Relaxed structures: ZrNbAlC

Films of ZrNbAlC with (11-20) faces were cut to different thicknesses. Each has the bulk's composition, and bare surfaces. Indices refer to the conventional cell of the ordered crystal (P-6m2). The in-plane lattice was held at the bulk's, and all atoms relaxed.

ZrNbAlC (P-6m2), relaxed in r2SCAN:
{"group": "P-6m2", "cell": {"a": 3.195, "c": 14.297}, "sites": [["Al", "1a", 0, 0, 0], ["Al", "1d", "1/3", "2/3", 0.5], ["C", "2i", "2/3", "1/3", 0.2395], ["Nb", "2h", "1/3", "2/3", 0.1549], ["Zr", "2g", 0, 0, 0.3326]]}

ZrNbAlC (P-6m2), relaxed in PBEsol:
{"group": "P-6m2", "cell": {"a": 3.172, "c": 14.227}, "sites": [["Al", "1a", 0, 0, 0], ["Al", "1d", "1/3", "2/3", 0.5], ["C", "2i", "2/3", "1/3", 0.2395], ["Nb", "2h", "1/3", "2/3", 0.1552], ["Zr", "2g", 0, 0, 0.3322]]}

ZrNbAlC (P-6m2), relaxed in r2SCAN+rVV10:
{"group": "P-6m2", "cell": {"a": 3.189, "c": 14.273}, "sites": [["Al", "1a", 0, 0, 0], ["Al", "1d", "1/3", "2/3", 0.5], ["C", "2i", "2/3", "1/3", 0.2395], ["Nb", "2h", "1/3", "2/3", 0.1547], ["Zr", "2g", 0, 0, 0.3327]]}

The (11-20) surface of ZrNbAlC (P-6m2), 4.8 Å film, relaxed in r2SCAN:
24
Lattice="14.2961 0 0 0 5.5344 0 0 0 16.1717" pbc="T T F"
Zr 4.587 2.812 6.406
Zr 9.709 2.812 6.406
C 3.486 4.665 6.574
C 10.81 4.665 6.574
Nb 2.304 0.799 6.7
Nb 11.993 0.799 6.7
Al 7.148 1.247 6.666
Al 0 2.525 6.734
Zr 4.89 0.022 8.086
Zr 9.406 0.022 8.086
C 3.552 1.876 8.086
C 10.744 1.876 8.086
Al 7.148 3.598 8.086
Nb 2.294 3.717 8.086
Nb 12.002 3.717 8.086
Al 0 5.402 8.086
Al 0 2.525 9.438
Nb 2.304 0.799 9.472
Nb 11.993 0.799 9.472
Al 7.148 1.247 9.506
C 3.486 4.665 9.597
C 10.81 4.665 9.597
Zr 4.587 2.812 9.765
Zr 9.709 2.812 9.765

The (11-20) surface of ZrNbAlC (P-6m2), 4.8 Å film, relaxed in PBEsol:
24
Lattice="14.2268 0 0 0 5.4934 0 0 0 16.1717" pbc="T T F"
Zr 4.574 2.789 6.434
Zr 9.653 2.789 6.434
C 3.458 4.625 6.582
C 10.769 4.625 6.582
Nb 2.289 0.804 6.705
Nb 11.938 0.804 6.705
Al 7.113 1.203 6.679
Al 0 2.534 6.725
Zr 4.844 0.017 8.086
Zr 9.383 0.017 8.086
C 3.519 1.861 8.086
C 10.708 1.861 8.086
Al 7.113 3.596 8.086
Nb 2.277 3.678 8.086
Nb 11.949 3.678 8.086
Al 0 5.371 8.086
Al 0 2.534 9.447
Nb 2.289 0.804 9.467
Nb 11.938 0.804 9.467
Al 7.113 1.203 9.493
C 3.458 4.625 9.59
C 10.769 4.625 9.59
Zr 4.574 2.789 9.737
Zr 9.653 2.789 9.737

The (11-20) surface of ZrNbAlC (P-6m2), 4.8 Å film, relaxed in r2SCAN+rVV10:
24
Lattice="14.2726 0 0 0 5.5233 0 0 0 16.1717" pbc="T T F"
Zr 4.58 2.804 6.405
Zr 9.692 2.804 6.405
C 3.476 4.655 6.575
C 10.796 4.655 6.575
Nb 2.297 0.801 6.694
Nb 11.976 0.801 6.694
Al 7.136 1.233 6.665
Al 0 2.528 6.731
Zr 4.879 0.02 8.086
Zr 9.393 0.02 8.086
C 3.542 1.873 8.086
C 10.731 1.873 8.086
Al 7.136 3.589 8.086
Nb 2.285 3.709 8.086
Nb 11.988 3.709 8.086
Al 0 5.401 8.086
Al 0 2.528 9.44
Nb 2.297 0.801 9.477
Nb 11.976 0.801 9.477
Al 7.136 1.233 9.507
C 3.476 4.655 9.597
C 10.796 4.655 9.597
Zr 4.58 2.804 9.766
Zr 9.692 2.804 9.766

The (11-20) surface of ZrNbAlC (P-6m2), 6.3 Å film, relaxed in r2SCAN:
32
Lattice="14.2961 0 0 0 5.5344 0 0 0 17.7575" pbc="T T F"
Zr 4.586 2.815 6.37
Zr 9.71 2.815 6.37
Nb 2.294 0.782 6.618
Nb 12.002 0.782 6.618
C 3.44 4.637 6.584
C 10.856 4.637 6.584
Al 7.148 1.325 7.033
Al 0 2.444 7.05
Al 7.148 3.818 7.838
Al 0 5.392 7.923
C 3.486 1.862 8.027
C 10.81 1.862 8.027
Zr 4.818 0 8.114
Zr 9.478 0 8.114
Nb 2.281 3.707 8.143
Nb 12.015 3.707 8.143
Nb 2.281 0.94 9.614
Nb 12.015 0.94 9.614
Zr 4.818 2.768 9.644
Zr 9.478 2.768 9.644
C 3.486 4.629 9.73
C 10.81 4.629 9.73
Al 0 2.625 9.835
Al 7.148 1.05 9.92
Al 7.148 4.092 10.724
Al 0 5.211 10.708
Nb 2.294 3.549 11.14
Nb 12.002 3.549 11.14
C 3.44 1.87 11.173
C 10.856 1.87 11.173
Zr 4.586 0.048 11.388
Zr 9.71 0.048 11.388

The (11-20) surface of ZrNbAlC (P-6m2), 6.3 Å film, relaxed in PBEsol:
32
Lattice="14.2268 0 0 0 5.4934 0 0 0 17.7575" pbc="T T F"
Zr 4.563 2.788 6.392
Zr 9.664 2.788 6.392
Nb 2.274 0.779 6.644
Nb 11.953 0.779 6.644
C 3.426 4.602 6.594
C 10.801 4.602 6.594
Al 7.113 1.298 7.037
Al 0 2.456 7.006
Al 7.113 3.795 7.831
Al 0 5.358 7.945
C 3.467 1.846 8.038
C 10.76 1.846 8.038
Zr 4.786 0.002 8.124
Zr 9.44 0.002 8.124
Nb 2.276 3.673 8.146
Nb 11.951 3.673 8.146
Nb 2.276 0.926 9.612
Nb 11.951 0.926 9.612
Zr 4.786 2.749 9.634
Zr 9.44 2.749 9.634
C 3.467 4.592 9.719
C 10.76 4.592 9.719
Al 0 2.611 9.813
Al 7.113 1.049 9.926
Al 7.113 4.045 10.721
Al 0 5.202 10.751
Nb 2.274 3.525 11.113
Nb 11.953 3.525 11.113
C 3.426 1.856 11.164
C 10.801 1.856 11.164
Zr 4.563 0.041 11.365
Zr 9.664 0.041 11.365

The (11-20) surface of ZrNbAlC (P-6m2), 6.3 Å film, relaxed in r2SCAN+rVV10:
32
Lattice="14.2726 0 0 0 5.5233 0 0 0 17.7575" pbc="T T F"
Zr 4.579 2.808 6.368
Zr 9.693 2.808 6.368
Nb 2.287 0.781 6.618
Nb 11.986 0.781 6.618
C 3.434 4.628 6.585
C 10.839 4.628 6.585
Al 7.136 1.315 7.028
Al 0 2.448 7.039
Al 7.136 3.806 7.841
Al 0 5.387 7.932
C 3.479 1.857 8.027
C 10.793 1.857 8.027
Zr 4.81 0 8.116
Zr 9.463 0 8.116
Nb 2.276 3.699 8.143
Nb 11.997 3.699 8.143
Nb 2.276 0.937 9.615
Nb 11.997 0.937 9.615
Zr 4.81 2.762 9.642
Zr 9.463 2.762 9.642
C 3.479 4.619 9.73
C 10.793 4.619 9.73
Al 0 2.626 9.825
Al 7.136 1.045 9.917
Al 7.136 4.077 10.729
Al 0 5.21 10.719
Nb 2.287 3.543 11.139
Nb 11.986 3.543 11.139
C 3.434 1.867 11.172
C 10.839 1.867 11.172
Zr 4.579 0.046 11.389
Zr 9.693 0.046 11.389

The (11-20) surface of ZrNbAlC (P-6m2), 7.9 Å film, relaxed in r2SCAN:
40
Lattice="14.2961 0 0 0 5.5344 0 0 0 19.3433" pbc="T T F"
Zr 4.528 2.811 6.341
Zr 9.768 2.811 6.341
C 3.34 4.627 6.54
C 10.956 4.627 6.54
Nb 2.197 0.797 6.671
Nb 12.099 0.797 6.671
Al 0 2.537 6.884
Al 7.148 1.336 6.993
Al 7.148 3.899 7.557
Zr 4.765 0.01 7.974
Zr 9.531 0.01 7.974
C 3.494 1.875 8.046
C 10.802 1.875 8.046
Nb 2.267 3.688 8.106
Nb 12.029 3.688 8.106
Al 0 5.486 8.198
Al 7.148 0.356 9.672
Nb 2.327 0.937 9.672
Nb 11.969 0.937 9.672
Al 0 2.742 9.672
Zr 4.886 2.76 9.672
Zr 9.411 2.76 9.672
C 3.521 4.607 9.672
C 10.775 4.607 9.672
Al 0 5.486 11.146
Nb 2.267 3.688 11.237
Nb 12.029 3.688 11.237
C 3.494 1.875 11.297
C 10.802 1.875 11.297
Zr 4.765 0.01 11.37
Zr 9.531 0.01 11.37
Al 7.148 3.899 11.786
Al 7.148 1.336 12.35
Al 0 2.537 12.459
Nb 2.197 0.797 12.673
Nb 12.099 0.797 12.673
C 3.34 4.627 12.803
C 10.956 4.627 12.803
Zr 4.528 2.811 13.003
Zr 9.768 2.811 13.003

The (11-20) surface of ZrNbAlC (P-6m2), 7.9 Å film, relaxed in PBEsol:
40
Lattice="14.2268 0 0 0 5.4934 0 0 0 19.3433" pbc="T T F"
Zr 4.514 2.788 6.376
Zr 9.713 2.788 6.376
C 3.331 4.596 6.558
C 10.896 4.596 6.558
Nb 2.187 0.801 6.698
Nb 12.04 0.801 6.698
Al 0 2.557 6.872
Al 7.113 1.297 6.973
Al 7.113 3.846 7.615
Zr 4.743 0.006 7.989
Zr 9.484 0.006 7.989
C 3.475 1.855 8.059
C 10.752 1.855 8.059
Nb 2.261 3.66 8.118
Nb 11.966 3.66 8.118
Al 0 5.44 8.189
Al 7.113 0.429 9.672
Nb 2.322 0.925 9.672
Nb 11.905 0.925 9.672
Al 0 2.71 9.672
Zr 4.843 2.733 9.672
Zr 9.384 2.733 9.672
C 3.507 4.574 9.672
C 10.72 4.574 9.672
Nb 2.261 3.66 11.226
Nb 11.966 3.66 11.226
Al 0 5.44 11.155
C 3.475 1.855 11.284
C 10.752 1.855 11.284
Zr 4.743 0.006 11.354
Zr 9.484 0.006 11.354
Al 7.113 3.846 11.728
Al 7.113 1.297 12.37
Al 0 2.557 12.471
Nb 2.187 0.801 12.646
Nb 12.04 0.801 12.646
C 3.331 4.596 12.785
C 10.896 4.596 12.785
Zr 4.514 2.788 12.967
Zr 9.713 2.788 12.967

The (11-20) surface of ZrNbAlC (P-6m2), 7.9 Å film, relaxed in r2SCAN+rVV10:
40
Lattice="14.2726 0 0 0 5.5233 0 0 0 19.3433" pbc="T T F"
Zr 4.522 2.805 6.341
Zr 9.751 2.805 6.341
C 3.333 4.618 6.544
C 10.939 4.618 6.544
Nb 2.19 0.797 6.672
Nb 12.083 0.797 6.672
Al 0 2.543 6.881
Al 7.136 1.329 6.989
Al 7.136 3.886 7.568
Zr 4.758 0.009 7.977
Zr 9.514 0.009 7.977
C 3.489 1.872 8.048
C 10.784 1.872 8.048
Nb 2.262 3.681 8.111
Nb 12.011 3.681 8.111
Al 0 5.478 8.202
Al 7.136 0.362 9.672
Nb 2.323 0.936 9.672
Nb 11.95 0.936 9.672
Al 0 2.729 9.672
Zr 4.883 2.753 9.672
Zr 9.389 2.753 9.672
C 3.517 4.597 9.672
C 10.755 4.597 9.672
Al 0 5.478 11.141
Nb 2.262 3.681 11.232
Nb 12.011 3.681 11.232
C 3.489 1.872 11.296
C 10.784 1.872 11.296
Zr 4.758 0.009 11.367
Zr 9.514 0.009 11.367
Al 7.136 3.886 11.776
Al 7.136 1.329 12.354
Al 0 2.543 12.462
Nb 2.19 0.797 12.672
Nb 12.083 0.797 12.672
C 3.333 4.618 12.799
C 10.939 4.618 12.799
Zr 4.522 2.805 13.002
Zr 9.751 2.805 13.002
